Crystal record: TaNbSe5 (Amm2)

This crystal was modelled from TaNbO5 (Pm; itself made from Ta2O5 by substitution) by replacing O by Se.

Structure relaxed by PBEsol in the program VASP. Relaxed separately: the machine-learned potential SevenNet-l3i5.

Computing times, on virtual CPUs of a shared server
Method | k-points | One run
PBEsol (VASP) | 9×9×5 | 5.3 min on 2 CPUs
r2SCAN (VASP) | 9×9×5 | 4.7 min on 8 CPUs
SevenNet-l3i5 | n/a | under 1 s on 1 CPU
One run is the wall time to compute the 7-atom cell from scratch, at fixed geometry with those k-points, plus any analysis of its bands, orbitals and charges, which differs between methods.

A machine-learned potential finds that this structure, once disturbed, distorts and gains at least 105 meV per atom. The density of states is a broadened average over interpolated bands, and can be 20% or more from the value at the Fermi level itself.

The crystal is orthorhombic (Amm2). Its primitive cell in extended XYZ format, in Å:
7
Lattice="5.1006 0 -0.041 0 4.9663 0 -2.4891 0 7.6275" pbc="T T T"
Se 1.326 2.483 6.334
Se 1.285 2.483 1.238
Se -1.224 0 6.343
Se 3.836 0 1.263
Se 1.306 0 3.789
Nb 1.325 0 6.252
Ta 1.286 0 1.333

Property | PBEsol | SevenNet-l3i5
Formation energy (eV/atom) | −0.375 | −0.424
Volume per atom (Å³) | 27.53 | 29.33
Density of states at E_F (states/eV per atom) | 0.61 | n/a

It has no band gap in PBEsol, and the states at the Fermi level are mainly Se p.

At 0 K, SevenNet-l3i5 finds it unstable, with imaginary vibration at the zone centre (down to 65i cm⁻¹).